Relaxed structures from a DFT study of interstitial As in MoS2 (R3m)

They can include metastable forms and reference structures, such as a clean host or a free molecule. Learned potentials proposed many of the starting structures, and made any amorphous part.

A periodic cell (AsMo32S64, charge -1), relaxed in r2SCAN+rVV10:
97
Lattice="-12.7017 0 0 -6.3508 -11 0 -6.3508 -3.6667 12.3898" pbc="T T T"
Mo -12.689 -0.002 0.001
Mo -9.517 -0.004 0
As -11.127 -6.424 1.194
S -12.65 -9.146 1.449
S -9.561 -9.145 1.442
S -7.975 -6.389 1.431
S -9.516 -3.73 1.44
S -15.845 -9.159 1.542
S -6.367 -9.152 1.541
S -14.25 -6.402 1.462
S -4.763 -6.406 1.534
S -12.691 -3.709 1.462
S -6.351 -3.678 1.51
S -3.16 -3.674 1.52
S -11.101 -0.947 1.543
S -7.916 -0.932 1.538
S -4.752 -0.909 1.516
S -1.591 -0.92 1.538
S -10.751 -6.468 3.156
S -19.062 -11 4.74
S -15.862 -11.01 4.748
S -17.47 -8.235 4.742
S -12.676 -10.994 4.786
S -9.542 -10.987 4.782
S -14.248 -8.236 4.775
S -7.978 -8.217 4.795
S -15.856 -5.492 4.758
S -6.365 -5.482 4.797
S -14.279 -2.768 4.76
S -11.097 -2.792 4.787
S -7.924 -2.77 4.802
S -4.76 -2.748 4.761
S -11.107 -8.317 4.916
S -12.698 -5.49 4.861
S -9.437 -5.441 4.971
Mo -22.216 -12.837 6.311
Mo -19.046 -12.833 6.306
Mo -15.87 -12.829 6.327
Mo -12.693 -12.828 6.331
Mo -20.636 -10.08 6.317
Mo -17.462 -10.082 6.284
Mo -14.286 -10.084 6.316
Mo -19.048 -7.332 6.325
Mo -15.872 -7.332 6.303
Mo -17.447 -4.584 6.318
Mo -11.113 -10.121 6.412
Mo -12.7 -7.338 6.395
Mo -9.513 -7.338 6.432
Mo -14.296 -4.578 6.359
Mo -11.106 -4.572 6.417
Mo -7.884 -4.552 6.446
S -19.039 -10.998 7.844
S -17.453 -8.261 7.846
S -15.889 -10.985 7.852
S -12.732 -11.02 7.903
S -9.486 -11.033 7.894
S -14.321 -8.264 7.885
S -7.895 -8.275 7.908
S -15.884 -5.512 7.874
S -12.721 -5.492 7.94
S -6.283 -5.516 7.913
S -4.745 -2.751 7.866
S -14.284 -2.731 7.872
S -11.117 -2.704 7.899
S -7.922 -2.691 7.919
S -11.12 -8.274 7.966
S -9.502 -5.482 7.987
S -19.126 -12.903 10.716
S -15.792 -12.897 10.714
S -20.724 -10.12 10.726
S -17.474 -10.086 10.668
S -14.191 -10.124 10.71
S -19.06 -7.241 10.727
S -15.856 -7.234 10.712
S -22.248 -12.857 10.823
S -12.658 -12.856 10.824
S -11.1 -10.111 10.807
S -12.68 -7.327 10.8
S -9.523 -7.331 10.811
S -17.452 -4.551 10.824
S -14.298 -4.576 10.808
S -11.105 -4.599 10.805
S -7.903 -4.576 10.812
Mo -15.784 -9.118 12.141
Mo -17.461 -12.031 12.152
Mo -19.149 -9.112 12.179
Mo -20.639 -11.925 12.327
Mo -14.275 -11.924 12.318
Mo -12.682 -9.177 12.328
Mo -9.531 -9.179 12.345
Mo -17.455 -6.412 12.325
Mo -14.283 -6.408 12.335
Mo -7.927 -6.405 12.347
Mo -12.706 -3.677 12.341
Mo -9.505 -3.674 12.336
Mo -23.806 -11.921 12.387
Mo -11.104 -6.419 12.36

A periodic cell (AsMo32S64, charge -1), relaxed in r2SCAN+rVV10:
97
Lattice="-12.7017 0 0 -6.3508 -11 0 -6.3508 -3.6667 12.3898" pbc="T T T"
As -11.126 -6.424 1.182
S -12.648 -9.149 1.445
S -9.556 -9.146 1.436
S -7.974 -6.391 1.43
S -9.513 -3.729 1.436
S -15.841 -9.157 1.535
S -6.367 -9.154 1.53
S -14.249 -6.399 1.456
S -4.761 -6.408 1.527
S -12.691 -3.708 1.453
S -6.352 -3.679 1.503
S -3.159 -3.673 1.509
S -11.102 -0.951 1.533
S -7.916 -0.932 1.526
S -4.75 -0.91 1.504
S -1.587 -0.921 1.528
S -10.808 -6.441 3.151
S -19.059 -11.001 4.753
S -15.86 -11.01 4.762
S -12.679 -10.996 4.793
S -9.537 -10.99 4.787
S -17.467 -8.236 4.757
S -14.255 -8.238 4.786
S -7.971 -8.223 4.801
S -15.859 -5.492 4.773
S -6.362 -5.483 4.804
S -14.282 -2.763 4.77
S -11.1 -2.785 4.794
S -7.925 -2.769 4.807
S -4.761 -2.749 4.773
S -11.11 -8.314 4.911
S -12.707 -5.487 4.867
S -9.442 -5.445 4.961
Mo -22.217 -12.835 6.323
Mo -19.047 -12.832 6.318
Mo -15.868 -12.833 6.339
Mo -12.692 -12.831 6.341
Mo -20.635 -10.082 6.328
Mo -17.461 -10.082 6.298
Mo -14.282 -10.085 6.33
Mo -19.047 -7.33 6.336
Mo -15.871 -7.332 6.318
Mo -17.45 -4.583 6.33
Mo -11.109 -10.119 6.412
Mo -12.697 -7.337 6.396
Mo -9.515 -7.335 6.425
Mo -14.297 -4.574 6.371
Mo -11.105 -4.574 6.415
Mo -7.888 -4.556 6.444
S -19.039 -10.996 7.86
S -15.884 -10.988 7.867
S -12.719 -11.018 7.909
S -9.491 -11.027 7.901
S -17.454 -8.261 7.863
S -14.312 -8.261 7.898
S -7.905 -8.269 7.911
S -15.883 -5.508 7.885
S -12.717 -5.492 7.944
S -6.292 -5.513 7.919
S -4.745 -2.751 7.877
S -14.285 -2.731 7.882
S -11.116 -2.713 7.907
S -7.921 -2.702 7.923
S -11.115 -8.27 7.964
S -9.504 -5.486 7.983
S -19.121 -12.896 10.711
S -15.794 -12.896 10.709
S -20.719 -10.119 10.719
S -17.472 -10.085 10.667
S -14.194 -10.123 10.701
S -19.06 -7.246 10.719
S -15.857 -7.243 10.705
S -22.243 -12.853 10.821
S -12.659 -12.854 10.815
S -11.1 -10.115 10.799
S -12.682 -7.331 10.795
S -9.524 -7.334 10.804
S -17.452 -4.555 10.819
S -14.302 -4.573 10.799
S -11.105 -4.597 10.799
S -7.904 -4.576 10.801
Mo -17.458 -12.037 12.148
Mo -15.776 -9.117 12.139
Mo -19.152 -9.109 12.17
Mo -20.635 -11.924 12.317
Mo -14.272 -11.922 12.307
Mo -12.681 -9.18 12.322
Mo -9.53 -9.18 12.337
Mo -17.453 -6.415 12.314
Mo -14.281 -6.408 12.326
Mo -7.926 -6.403 12.336
Mo -12.705 -3.678 12.332
Mo -9.499 -3.677 12.328
Mo -23.804 -11.922 12.381
Mo -11.104 -6.421 12.352
Mo -19.039 -3.67 12.38
Mo -15.864 -3.672 12.382

A periodic cell (AsMo32S64, charge +1), relaxed in r2SCAN+rVV10:
97
Lattice="-12.7017 0 0 -6.3508 -11 0 -6.3508 -3.6667 12.3898" pbc="T T T"
S -6.35 -9.133 1.439
S -15.878 -9.165 1.495
S -12.7 -9.172 1.511
S -9.523 -9.165 1.495
S -14.287 -6.425 1.514
S -11.114 -6.426 1.514
S -7.939 -6.428 1.501
S -4.761 -6.428 1.501
S -12.701 -3.684 1.51
S -9.523 -3.675 1.517
S -6.35 -3.675 1.515
S -3.177 -3.675 1.517
S -11.082 -0.896 1.472
S -7.936 -0.915 1.507
S -4.763 -0.915 1.506
S -1.618 -0.896 1.472
As -12.701 -1.38 3.717
S -19.055 -10.265 4.246
S -15.863 -11 4.638
S -9.541 -11 4.638
S -12.702 -10.997 4.657
S -14.286 -8.238 4.679
S -11.118 -8.239 4.679
S -17.417 -8.143 4.663
S -7.986 -8.143 4.663
S -15.872 -5.503 4.705
S -12.702 -5.528 4.713
S -9.531 -5.503 4.705
S -6.351 -5.473 4.68
S -14.381 -2.859 4.702
S -11.022 -2.86 4.703
S -7.926 -2.752 4.674
S -4.776 -2.753 4.674
Mo -17.462 -10.044 6.14
Mo -7.942 -10.044 6.141
Mo -15.863 -12.822 6.221
Mo -12.702 -12.827 6.223
Mo -9.54 -12.822 6.22
Mo -14.293 -10.084 6.209
Mo -11.112 -10.083 6.209
Mo -12.702 -7.353 6.249
Mo -6.351 -7.307 6.228
Mo -17.466 -4.576 6.246
Mo -7.937 -4.575 6.246
Mo -12.701 -1.992 6.244
Mo -15.868 -7.324 6.253
Mo -9.535 -7.324 6.254
Mo -14.292 -4.635 6.287
Mo -11.112 -4.635 6.287
S -19.053 -11.043 7.616
S -15.905 -10.979 7.745
S -9.5 -10.98 7.745
S -12.702 -10.994 7.767
S -17.476 -8.275 7.766
S -14.292 -8.278 7.795
S -11.112 -8.278 7.795
S -7.927 -8.275 7.766
S -15.899 -5.513 7.825
S -12.702 -5.543 7.838
S -9.504 -5.514 7.825
S -6.351 -5.491 7.796
S -14.327 -2.768 7.807
S -11.076 -2.768 7.808
S -7.935 -2.729 7.784
S -4.767 -2.729 7.783
S -22.211 -12.828 10.77
S -19.052 -12.837 10.789
S -15.892 -12.828 10.77
S -12.7 -12.831 10.756
S -20.635 -10.088 10.79
S -17.468 -10.088 10.79
S -14.294 -10.072 10.78
S -11.108 -10.072 10.78
S -19.051 -7.338 10.797
S -15.878 -7.338 10.798
S -12.701 -7.338 10.799
S -9.523 -7.338 10.798
S -17.458 -4.59 10.784
S -14.277 -4.596 10.785
S -11.124 -4.596 10.785
S -7.943 -4.59 10.784
Mo -20.635 -11.919 12.343
Mo -17.467 -11.919 12.342
Mo -14.296 -11.911 12.31
Mo -11.104 -11.911 12.31
Mo -19.051 -9.177 12.345
Mo -15.88 -9.171 12.346
Mo -12.701 -9.171 12.342
Mo -9.521 -9.171 12.346
Mo -17.463 -6.423 12.35
Mo -7.938 -6.422 12.349
Mo -15.857 -3.658 12.32
Mo -12.701 -3.672 12.344
Mo -9.544 -3.658 12.32
Mo -6.35 -3.658 12.323
Mo -14.288 -6.422 12.351
Mo -11.113 -6.422 12.35

A periodic cell (AsMo32S64, charge +3), relaxed in r2SCAN+rVV10:
97
Lattice="-12.7017 0 0 -6.3508 -11 0 -6.3508 -3.6667 12.3898" pbc="T T T"
S -15.868 -9.161 1.527
S -12.71 -9.162 1.528
S -9.549 -9.156 1.488
S -6.328 -9.157 1.488
S -14.289 -6.419 1.534
S -11.125 -6.416 1.526
S -7.939 -6.415 1.527
S -4.752 -6.416 1.528
S -12.705 -3.679 1.526
S -9.531 -3.672 1.535
S -6.346 -3.671 1.537
S -3.173 -3.679 1.528
S -11.11 -0.921 1.526
S -7.938 -0.913 1.536
S -4.765 -0.92 1.526
S -1.586 -0.945 1.487
As -7.938 -10.083 3.238
S -18.989 -11.038 4.691
S -15.867 -10.994 4.664
S -12.71 -10.994 4.664
S -9.588 -11.036 4.692
S -17.443 -8.239 4.656
S -14.289 -8.249 4.655
S -11.136 -8.239 4.656
S -7.939 -8.179 4.689
S -15.874 -5.503 4.655
S -12.705 -5.503 4.655
S -9.537 -5.495 4.665
S -6.339 -5.496 4.664
S -14.29 -2.778 4.657
S -11.115 -2.763 4.665
S -7.937 -2.751 4.661
S -4.761 -2.763 4.665
Mo -15.883 -12.831 6.214
Mo -12.696 -12.83 6.214
Mo -17.442 -10.054 6.226
Mo -14.29 -10.08 6.216
Mo -11.137 -10.055 6.226
Mo -19.016 -7.329 6.225
Mo -15.872 -7.331 6.21
Mo -12.709 -7.331 6.21
Mo -9.563 -7.33 6.224
Mo -17.461 -4.587 6.216
Mo -14.29 -4.592 6.211
Mo -11.119 -4.587 6.216
Mo -7.939 -4.59 6.214
Mo -15.863 -1.869 6.226
Mo -12.717 -1.868 6.226
Mo -20.64 -10.084 6.256
S -19.043 -11.006 7.774
S -15.871 -10.997 7.775
S -12.708 -10.997 7.776
S -9.535 -11.006 7.774
S -17.451 -8.243 7.791
S -14.29 -8.247 7.771
S -11.128 -8.242 7.79
S -7.939 -8.241 7.773
S -15.873 -5.504 7.771
S -12.706 -5.504 7.772
S -9.533 -5.498 7.775
S -6.344 -5.498 7.776
S -14.289 -2.769 7.792
S -11.114 -2.758 7.775
S -4.763 -2.759 7.776
S -7.938 -2.75 7.763
S -22.216 -12.834 10.802
S -19.063 -12.834 10.802
S -15.887 -12.829 10.8
S -12.689 -12.829 10.8
S -20.64 -10.085 10.812
S -17.469 -10.077 10.802
S -14.287 -10.073 10.805
S -11.107 -10.077 10.803
S -19.047 -7.345 10.803
S -15.874 -7.335 10.819
S -12.703 -7.335 10.819
S -9.531 -7.346 10.803
S -17.453 -4.591 10.804
S -14.288 -4.588 10.819
S -11.123 -4.592 10.804
S -7.938 -4.599 10.798
Mo -23.789 -11.903 12.348
Mo -17.493 -11.904 12.347
Mo -14.289 -11.904 12.342
Mo -20.642 -6.45 12.348
Mo -19.04 -3.676 12.341
Mo -9.538 -3.677 12.341
Mo -20.64 -11.918 12.365
Mo -19.053 -9.169 12.366
Mo -15.88 -9.171 12.365
Mo -12.698 -9.17 12.367
Mo -9.525 -9.169 12.366
Mo -17.467 -6.421 12.365
Mo -14.289 -6.418 12.374
Mo -11.112 -6.421 12.366
Mo -15.877 -3.665 12.365
Mo -12.701 -3.665 12.366

A periodic cell (AsMo32S64, atomic moments summing to 0.7 μB), relaxed in r2SCAN+rVV10:
97
Lattice="-12.7017 0 0 -6.3508 -11 0 -6.3508 -3.6667 12.3898" pbc="T T T"
S -6.351 -9.146 1.432
S -11.081 -0.888 1.441
S -1.62 -0.888 1.441
S -15.879 -9.172 1.482
S -12.701 -9.174 1.5
S -9.524 -9.172 1.482
S -14.286 -6.424 1.508
S -11.117 -6.425 1.508
S -7.941 -6.43 1.497
S -4.76 -6.43 1.496
S -12.701 -3.67 1.496
S -9.528 -3.67 1.505
S -6.351 -3.674 1.507
S -3.173 -3.669 1.505
S -7.94 -0.914 1.491
S -4.761 -0.914 1.491
As -12.699 -1.34 3.709
S -19.054 -10.257 4.297
S -15.876 -11.014 4.648
S -9.529 -11.014 4.648
S -12.702 -11.004 4.661
S -14.286 -8.24 4.693
S -11.117 -8.241 4.694
S -17.414 -8.139 4.677
S -7.989 -8.139 4.678
S -15.876 -5.508 4.717
S -9.528 -5.508 4.717
S -6.351 -5.478 4.692
S -14.366 -2.889 4.726
S -11.039 -2.889 4.725
S -7.931 -2.764 4.679
S -4.772 -2.764 4.679
S -12.701 -5.527 4.753
Mo -15.869 -12.842 6.227
Mo -12.702 -12.835 6.225
Mo -14.295 -10.093 6.214
Mo -11.109 -10.093 6.215
Mo -17.455 -10.032 6.156
Mo -7.949 -10.033 6.156
Mo -19.052 -7.308 6.242
Mo -15.886 -1.842 6.227
Mo -12.702 -7.363 6.271
Mo -15.87 -7.326 6.271
Mo -9.534 -7.326 6.271
Mo -17.467 -4.584 6.259
Mo -14.318 -4.646 6.32
Mo -11.085 -4.646 6.32
Mo -7.936 -4.584 6.259
Mo -12.702 -2.008 6.251
S -19.053 -11.047 7.616
S -15.904 -10.989 7.751
S -12.703 -11.003 7.768
S -9.5 -10.99 7.752
S -17.477 -8.272 7.785
S -14.294 -8.292 7.806
S -11.11 -8.292 7.806
S -7.926 -8.273 7.785
S -15.914 -5.525 7.849
S -9.489 -5.525 7.85
S -6.351 -5.494 7.809
S -14.329 -2.773 7.824
S -11.075 -2.773 7.823
S -7.933 -2.733 7.791
S -4.77 -2.733 7.791
S -12.702 -5.555 7.86
S -12.701 -12.823 10.744
S -22.212 -12.821 10.757
S -19.052 -12.834 10.779
S -15.893 -12.821 10.757
S -20.635 -10.086 10.784
S -17.469 -10.086 10.783
S -14.294 -10.073 10.776
S -11.109 -10.073 10.776
S -19.052 -7.339 10.783
S -15.876 -7.343 10.787
S -12.701 -7.344 10.791
S -9.527 -7.343 10.787
S -17.457 -4.589 10.756
S -14.274 -4.6 10.769
S -11.129 -4.6 10.769
S -7.946 -4.589 10.755
Mo -20.636 -11.917 12.333
Mo -17.469 -11.917 12.333
Mo -14.297 -11.913 12.304
Mo -11.106 -11.913 12.304
Mo -19.052 -9.174 12.337
Mo -15.881 -9.172 12.34
Mo -12.702 -9.173 12.338
Mo -9.521 -9.172 12.34
Mo -17.462 -6.417 12.329
Mo -14.289 -6.423 12.339
Mo -11.114 -6.423 12.339
Mo -7.94 -6.416 12.329
Mo -15.857 -3.66 12.294
Mo -12.701 -3.672 12.328
Mo -9.545 -3.659 12.294
Mo -6.35 -3.658 12.295

A periodic cell (AsMo32S64, charge +2, atomic moments summing to 0.8 μB), relaxed in r2SCAN+rVV10:
97
Lattice="-12.7017 0 0 -6.3508 -11 0 -6.3508 -3.6667 12.3898" pbc="T T T"
S -9.553 -9.134 1.427
S -6.326 -9.135 1.431
S -15.875 -9.16 1.495
S -12.703 -9.16 1.494
S -14.289 -6.425 1.508
S -11.122 -6.423 1.495
S -7.939 -6.426 1.49
S -4.755 -6.422 1.498
S -12.707 -3.677 1.512
S -9.532 -3.678 1.519
S -6.346 -3.678 1.52
S -3.171 -3.677 1.514
S -11.118 -0.912 1.505
S -7.938 -0.914 1.518
S -4.758 -0.912 1.504
S -1.588 -0.921 1.473
As -7.942 -9.989 3.266
S -18.987 -11.077 4.74
S -9.589 -11.078 4.743
S -15.872 -11.005 4.692
S -12.705 -11.006 4.692
S -17.45 -8.261 4.684
S -14.289 -8.258 4.679
S -11.128 -8.262 4.683
S -7.937 -8.201 4.731
S -15.874 -5.506 4.684
S -12.704 -5.508 4.684
S -9.537 -5.504 4.689
S -6.339 -5.503 4.689
S -14.29 -2.775 4.715
S -11.114 -2.769 4.697
S -7.937 -2.757 4.689
S -4.762 -2.768 4.696
Mo -15.879 -12.843 6.246
Mo -12.699 -12.843 6.247
Mo -14.289 -10.088 6.241
Mo -15.873 -7.341 6.234
Mo -12.706 -7.342 6.235
Mo -17.464 -4.596 6.245
Mo -14.289 -4.606 6.249
Mo -11.115 -4.596 6.245
Mo -7.938 -4.598 6.239
Mo -20.64 -10.111 6.283
Mo -17.448 -10.079 6.261
Mo -11.13 -10.079 6.261
Mo -19.016 -7.336 6.253
Mo -9.563 -7.338 6.252
Mo -15.886 -1.881 6.286
Mo -12.694 -1.88 6.284
S -19.04 -11.017 7.82
S -15.866 -11.006 7.804
S -12.713 -11.006 7.804
S -9.537 -11.017 7.82
S -17.451 -8.25 7.814
S -14.289 -8.254 7.792
S -11.128 -8.251 7.814
S -7.938 -8.252 7.797
S -15.878 -5.518 7.799
S -12.701 -5.519 7.799
S -9.529 -5.507 7.801
S -6.348 -5.506 7.802
S -14.289 -2.792 7.835
S -11.097 -2.779 7.817
S -7.938 -2.762 7.792
S -4.779 -2.779 7.819
S -15.892 -12.83 10.749
S -22.211 -12.845 10.771
S -19.071 -12.846 10.77
S -12.686 -12.83 10.751
S -20.641 -10.082 10.788
S -17.474 -10.064 10.77
S -14.288 -10.058 10.767
S -11.104 -10.065 10.772
S -19.05 -7.338 10.79
S -15.875 -7.329 10.802
S -12.703 -7.33 10.802
S -9.528 -7.339 10.79
S -17.452 -4.597 10.785
S -14.289 -4.598 10.8
S -11.125 -4.598 10.785
S -7.938 -4.598 10.775
Mo -20.64 -11.92 12.333
Mo -17.494 -11.902 12.298
Mo -14.29 -11.899 12.284
Mo -11.087 -11.901 12.3
Mo -19.056 -9.167 12.342
Mo -15.881 -9.168 12.338
Mo -12.698 -9.168 12.339
Mo -9.523 -9.167 12.343
Mo -7.94 -6.437 12.337
Mo -15.877 -3.669 12.343
Mo -12.703 -3.669 12.343
Mo -9.536 -3.667 12.311
Mo -6.341 -3.667 12.313
Mo -17.469 -6.42 12.351
Mo -14.29 -6.421 12.36
Mo -11.111 -6.421 12.352

A periodic cell (AsMo16S32, charge -1), relaxed in r2SCAN+rVV10:
49
Lattice="6.3508 -3.6667 -6.1949 0 7.3333 -6.1949 6.3508 3.6667 6.1949" pbc="T T T"
S 7.887 0.922 -7.788
S 9.452 3.713 -7.822
S 6.329 3.667 -7.713
S 4.724 6.425 -7.701
S 6.303 -1.835 -7.564
S 7.947 6.427 -7.581
Mo 7.993 -0.84 -6.165
Mo 6.335 1.828 -6.179
Mo 4.736 4.583 -6.174
Mo 7.913 4.571 -6.151
Mo 12.607 7.237 -6.155
Mo 3.138 7.344 -6.165
Mo 6.311 7.332 -6.146
Mo 9.497 7.335 -6.116
S 8.027 1.048 -4.698
S 9.536 3.631 -4.678
S 3.128 3.652 -4.655
S 4.715 0.91 -4.647
S 6.31 3.652 -4.612
S 11.056 6.245 -4.613
S 1.546 6.406 -4.627
S 4.719 6.413 -4.604
S 7.897 6.405 -4.567
As 5.425 -2.356 -4.134
S 7.148 -1.169 -3.875
S 4.749 4.582 -1.674
S 11.04 -0.904 -1.558
S 3.122 1.814 -1.577
S 6.324 1.761 -1.616
S 9.463 1.782 -1.561
S 7.945 4.587 -1.635
S 11.104 4.562 -1.553
S 6.347 7.371 -1.628
S 9.527 7.354 -1.57
Mo 4.77 2.747 -0.1
Mo 7.855 2.749 -0.076
Mo 3.178 5.539 -0.118
Mo 6.338 5.51 -0.115
Mo 4.719 8.216 -0.078
Mo 10.945 2.731 0.025
Mo 9.504 5.501 -0.037
Mo 7.92 8.26 -0.03
S 4.767 4.601 1.436
S 3.277 1.872 1.499
S 6.303 1.872 1.527
S 7.877 4.598 1.475
S 6.324 7.305 1.476
S 9.318 1.886 1.575
S 7.902 2.784 4.649

A periodic cell (AsMo16S32, charge -1), relaxed in r2SCAN+rVV10:
49
Lattice="6.3508 -3.6667 -6.1949 0 7.3333 -6.1949 6.3508 3.6667 6.1949" pbc="T T T"
S 6.367 3.684 -7.865
Mo 6.364 1.859 -6.298
Mo 4.775 4.593 -6.312
Mo 7.951 4.595 -6.303
Mo 6.363 -3.652 -6.187
Mo 3.191 1.873 -6.232
Mo 1.66 4.636 -6.029
Mo 11.064 4.638 -6.016
S 4.793 6.441 -4.836
S 7.928 6.445 -4.826
S 6.366 -1.769 -4.709
S 4.803 0.926 -4.731
S 7.922 0.922 -4.731
S 6.36 3.697 -4.749
S 3.302 3.672 -4.619
S 9.422 3.669 -4.61
S 1.646 6.534 -4.604
S 11.084 6.537 -4.594
S 6.33 7.848 -2.996
S 4.724 -0.919 -1.712
S 8.005 -0.918 -1.703
S 3.132 1.83 -1.702
S 9.592 1.828 -1.693
S 6.364 1.902 -1.722
S 1.625 4.628 -1.631
S 11.101 4.625 -1.631
S 4.809 4.719 -1.604
S 7.913 4.714 -1.603
S 9.449 7.385 -1.552
S 3.276 7.389 -1.542
S 4.812 10.02 -1.515
S 7.906 10.022 -1.525
S 6.357 7.364 -1.145
Mo 6.364 0.011 -0.221
Mo 4.707 2.814 -0.196
Mo 8.019 2.813 -0.189
Mo 3.174 0.022 -0.107
Mo 9.552 0.024 -0.094
Mo 1.588 2.764 -0.111
Mo 11.139 2.765 -0.108
Mo 3.184 5.54 -0.034
Mo 6.362 5.444 0.122
S 3.198 1.867 1.419
S 9.53 1.872 1.428
As 6.361 1.988 1.402
S 4.696 4.517 1.53
S 8.03 4.522 1.53
S 6.365 7.323 1.708
S 6.36 5.462 4.569

A periodic cell (AsMo32S64, charge +1), relaxed in r2SCAN+rVV10:
97
Lattice="-12.7017 0 0 -6.3508 -11 0 -6.3508 -3.6667 12.3898" pbc="T T T"
Mo -19.008 -10.972 0.139
Mo -15.867 -11.005 0.067
Mo -12.704 -11.004 0.08
Mo -9.559 -10.989 0.13
Mo -17.462 -8.254 0.081
Mo -14.283 -8.262 0.069
Mo -7.934 -8.252 0.078
Mo -11.117 -8.249 0.068
Mo -15.882 -5.559 0.143
Mo -12.699 -5.509 0.089
Mo -9.528 -5.501 0.06
Mo -6.349 -5.508 0.079
Mo -14.281 -2.759 0.136
Mo -11.107 -2.753 0.087
Mo -7.944 -2.751 0.067
Mo -4.79 -2.734 0.132
S -15.867 -9.178 1.623
S -12.701 -9.17 1.623
S -9.534 -9.134 1.646
S -11.105 -6.422 1.621
S -7.947 -6.415 1.618
S -9.52 -3.675 1.62
S -6.387 -3.681 1.645
S -7.941 -0.92 1.622
S -6.339 -9.141 1.655
S -14.265 -6.455 1.656
S -4.784 -6.446 1.658
S -12.681 -3.682 1.657
S -3.186 -3.687 1.675
S -11.075 -0.923 1.654
S -4.79 -0.905 1.678
S -1.579 -0.903 1.672
S -11.134 -8.29 4.538
S -7.894 -8.287 4.521
S -12.727 -5.516 4.543
S -9.522 -5.498 4.484
S -6.292 -5.515 4.52
S -11.111 -2.715 4.542
S -7.911 -2.704 4.535
S -19.017 -11.01 4.577
S -15.856 -10.988 4.599
S -12.697 -10.998 4.591
S -9.519 -11.019 4.573
S -17.426 -8.268 4.588
S -14.285 -8.268 4.599
S -15.847 -5.52 4.577
S -14.277 -2.754 4.584
S -4.739 -2.742 4.572
Mo -9.512 -7.381 6.023
Mo -11.146 -4.562 6.046
Mo -7.886 -4.565 6.02
Mo -11.103 -10.094 6.13
Mo -7.918 -10.104 6.102
Mo -12.685 -7.338 6.12
Mo -6.334 -7.34 6.101
Mo -17.433 -4.587 6.102
Mo -14.277 -4.591 6.13
Mo -12.687 -1.835 6.129
Mo -9.511 -1.84 6.118
Mo -6.333 -1.832 6.129
Mo -3.159 -1.839 6.134
Mo -17.449 -10.09 6.15
Mo -14.271 -10.09 6.161
Mo -15.86 -7.338 6.15
S -9.519 -5.495 7.423
S -7.935 -8.27 7.624
S -6.328 -5.487 7.622
S -19.05 -11.008 7.69
S -15.865 -11.023 7.703
S -12.674 -11.013 7.705
S -9.504 -11.004 7.683
S -17.466 -8.245 7.694
S -14.261 -8.245 7.704
S -11.076 -8.244 7.655
S -15.866 -5.494 7.691
S -12.673 -5.495 7.664
S -14.272 -2.756 7.691
S -11.102 -2.771 7.662
S -7.922 -2.779 7.653
S -4.746 -2.762 7.682
As -8.633 -6.02 9.472
S -22.227 -12.836 10.903
S -19.049 -12.845 10.9
S -15.881 -12.843 10.926
S -12.691 -12.836 10.922
S -20.649 -10.089 10.929
S -17.474 -10.084 10.9
S -14.281 -10.09 10.904
S -11.108 -10.094 10.924
S -19.044 -7.343 10.949
S -15.883 -7.329 10.898
S -12.695 -7.331 10.926
S -17.466 -4.58 10.924
S -14.282 -4.586 10.897
S -11.101 -4.595 10.942
S -9.595 -7.394 11.024
S -7.929 -4.499 11.02

A periodic cell (AsMo16S32, charge +1), relaxed in r2SCAN+rVV10:
49
Lattice="6.3508 -3.6667 -6.1949 0 7.3333 -6.1949 6.3508 3.6667 6.1949" pbc="T T T"
As 7.978 4.731 -9.113
S 4.774 6.384 -7.768
S 7.93 0.949 -7.735
S 6.269 3.585 -7.674
S 3.176 3.666 -7.744
Mo 3.183 1.831 -6.185
Mo 4.745 4.581 -6.158
Mo 11.128 4.593 -6.175
Mo 6.312 7.339 -6.184
Mo 9.566 7.336 -6.186
Mo 6.304 1.793 -6.139
Mo 7.932 4.546 -6.147
S 6.337 -1.8 -4.729
S 1.598 6.431 -4.698
S 4.725 0.875 -4.611
S 7.944 0.87 -4.63
S 6.333 3.648 -4.591
S 9.544 3.647 -4.61
S 3.154 3.662 -4.619
S 4.74 6.438 -4.629
S 7.939 6.423 -4.64
S 11.139 6.434 -4.633
S 3.193 1.841 -1.629
S 6.37 1.818 -1.594
S 9.524 1.823 -1.585
S 4.777 4.601 -1.594
S 7.944 4.598 -1.556
S 11.1 4.592 -1.572
S 6.354 7.342 -1.556
S 4.758 10.065 -1.577
S 7.934 -0.879 -1.489
S 3.245 7.26 -1.505
Mo 3.191 0.012 -0.056
Mo 1.597 2.755 -0.074
Mo 4.8 2.764 -0.075
Mo 7.942 2.743 -0.029
Mo 11.086 2.758 -0.047
Mo 3.216 5.459 0.038
Mo 6.342 5.503 -0.006
Mo 7.938 8.24 -0.011
S 3.222 1.874 1.443
S 9.523 1.848 1.543
S 6.35 1.855 1.533
S 7.931 4.57 1.543
S 4.798 4.548 1.563
S 6.361 7.329 1.565
S 7.941 2.738 4.609
S 6.337 5.509 4.584
Mo 6.348 3.676 6.147

A periodic cell (AsMo16S32, charge +1, atomic moments summing to 1.6 μB), relaxed in r2SCAN+rVV10:
49
Lattice="6.3508 -3.6667 -6.1949 0 7.3333 -6.1949 6.3508 3.6667 6.1949" pbc="T T T"
S 7.9 0.944 -7.757
S 6.324 3.675 -7.752
S 9.416 3.64 -7.668
Mo 6.338 -3.629 -6.16
Mo 7.882 -0.888 -6.23
Mo 9.477 1.821 -6.15
Mo 6.322 1.853 -6.187
Mo 4.73 4.572 -6.221
Mo 1.59 4.604 -6.146
Mo 7.872 4.606 -6.148
Mo 11.082 4.599 -6.135
S 4.731 6.41 -4.711
S 6.323 -1.789 -4.629
S 4.733 0.93 -4.636
S 7.883 0.91 -4.62
S 3.17 3.674 -4.616
S 6.293 3.674 -4.619
S 9.478 3.675 -4.598
S 1.588 6.458 -4.62
S 7.875 6.458 -4.621
S 11.082 6.456 -4.606
As 4.732 8.254 -2.94
S 4.731 -0.92 -1.594
S 3.131 1.862 -1.597
S 6.333 1.863 -1.595
S 9.504 1.851 -1.566
S 12.66 1.851 -1.567
S 7.913 4.611 -1.56
S 9.488 7.341 -1.555
S 7.92 -0.912 -1.548
S 11.082 -0.822 -1.487
S 4.732 4.629 -1.542
S 11.082 4.606 -1.548
S 6.398 7.306 -1.472
Mo 3.143 0.02 -0.045
Mo 6.32 0.021 -0.045
Mo 9.475 0.037 0.034
Mo 4.732 2.772 -0.046
Mo 7.932 2.78 -0.033
Mo 11.083 2.767 -0.001
Mo 6.336 5.489 0.047
Mo 9.492 5.519 0.01
S 3.123 1.872 1.491
S 6.34 1.873 1.492
S 9.492 1.877 1.566
S 4.73 4.566 1.578
S 7.931 4.577 1.578
S 6.334 7.342 1.599
S 7.893 2.753 4.65
